Tetragonal BaLu2O2 from first principles

This crystal was modelled from BaLa2O2 (I4/mmm) by replacing La by Lu.

We optimised the atoms and lattice with plane-wave r2SCAN in VASP, keeping the symmetry. For comparison we relaxed it with PBEsol (VASP), the machine-learned potential SevenNet-0 and SOGGA (VASP).

Computing times, on virtual CPUs of a shared Intel Xeon server
Method | k-points | One run
r2SCAN (VASP) | 9×9×9 | 83 s on 12 CPUs
PBEsol (VASP) | 9×9×9 | 1.7 min on 4 CPUs
SOGGA (VASP) | 9×9×9 | 60 s on 8 CPUs
SCAN (VASP) | 9×9×9 | 8.5 min on 2 CPUs
SevenNet-0 | n/a | under 1 s on 1 CPU
One run is the wall time to compute the 5-atom cell from scratch, at fixed geometry with those k-points, plus any analysis of its bands, orbitals and charges, which differs between methods.

SOGGA is a GGA for solids, which keeps the gradient expansion to second order. The density of states is a broadened average over interpolated bands, and can be 20% or more from the value at the Fermi level itself.

{"space_group": "I4/mmm (No. 139)", "abc_angstrom": [3.919, 3.919, 17.782], "angles": [90, 90, 90], "sites": [["O", "4d", 0, 0.5, 0.25], ["Ba", "2a", 0, 0, 0], ["Lu", "4e", 0, 0, 0.3065]]}

Property | Method and value
Formation energy (eV/atom) | r2SCAN gives −2.490, PBEsol gives −2.308, SevenNet-0 gives −2.351, SOGGA gives −2.256
Volume per atom (Å³) | r2SCAN gives 27.32, PBEsol gives 26.22, SevenNet-0 gives 24.02, SOGGA gives 26.09
Bulk modulus (GPa) | SevenNet-0 gives 47
Density of states within 0.4 eV of E_F (states/eV per atom) | r2SCAN gives 0.45, PBEsol gives 0.57, SOGGA gives 0.57

It has no band gap in r2SCAN.

At 0 K, SevenNet-0 finds no imaginary vibration in a supercell of 20 atoms.